Computed properties of AlSnS2 (R-3m)

The starting structure is a calculated one from the Alexandria database (agm002754417).

Structure relaxed by r2SCAN in our DFT code. Relaxed separately: PBEsol (our DFT code).

Computing times, on virtual CPUs of a shared AMD EPYC server
Method | k-points | One run
r2SCAN (our DFT code) | 12×12×12 | 54 s on 1 CPU
r2SCAN (VASP) | 12×12×12 | not given
PBEsol (our DFT code) | 12×12×12 | 37 s on 1 CPU
SCAN (VASP) | 12×12×12 | not given
OFR2 (VASP) | 12×12×12 | not given
HSE06 (our DFT code) | 10×10×10 | 34 s on 6 CPUs
HISS (our DFT code) | 10×10×10 | 32 s on 6 CPUs
RPA@r2SCAN (VASP) | n/a | not given
One run is the wall time to compute the 4-atom cell from scratch, at fixed geometry with those k-points, plus any analysis of its bands, orbitals and charges, which differs between methods. The RPA's time for a cell covers about twenty starts of its program, on the primitive cell and several k-meshes, which count as one run.

The formation energy's elemental references include the S8 molecule. The plasma energy is the unscreened one, from the bands' slopes on the Fermi surface, which was sampled on a fine grid of its own, and not on the k-mesh. It is not the plasmon's energy, which is shifted by transitions between bands. Among metals that have been measured, Drude fits to optical data mostly come within 10% of such values for simple and noble metals. They are up to about 40% lower for transition metals and their compounds, and lower still for strongly correlated ones. The mean over directions is a root mean square, and can be far from the value in any one direction: here the values in the basal plane and along c differ by a factor of up to 1.7. The product ρλ of resistivity and mean free path follows from the Fermi surface alone, which was sampled on a fine grid of its own, and not on the k-mesh. It assumes one mean free path λ for all electrons, and gives neither ρ nor λ by itself. The smaller it is, the less resistivity a thin film's or wire's surfaces add. As a guide to real films it is rough: among metals that have been measured, fits to resistivity against thickness match it for some, and are larger for most, at times tenfold. The mean over directions is a harmonic one, and can be far from the value in any one direction: here the values in the basal plane and along c differ by a factor of up to 2.7.

The crystal is trigonal (R-3m). Its primitive cell in fractional coordinates:
a, b, c = 3.474, 3.474, 8.346 Å; α, β, γ = 102.01°, 90°, 60°
Al 0 0 0
S 0.3871 0.2259 0.8388
S 0.6129 0.7741 0.1612
Sn 0.5 0 0.5

Method | Formation energy (eV/atom) | Volume per atom (Å³) | Drude plasma energy (mean over directions), in eV | Resistivity times mean free path, ρλ (mean over directions), in 10⁻¹⁶ Ω m²
r2SCAN | −0.856 | 21.17 | 4.49 | 25.2
PBEsol | −0.800 | 20.81 | 4.37 | 24.8

It has no band gap in r2SCAN, and the states at the Fermi level are mainly Sn p, S p and Sn s. It has none in HSE06 or HISS either.

At 0 K, PBEsol finds an imaginary vibration in a supercell of 500 atoms, which may only come from too few k-points. The RPA's numerical error is about 5 meV per atom in a crystal with a clear gap and 15 in one without, or at times three times that, so it doesn't resolve smaller differences. In RPA@r2SCAN (VASP), at the r2SCAN geometry, this crystal's formation energy from the elements is −0.965 eV/atom.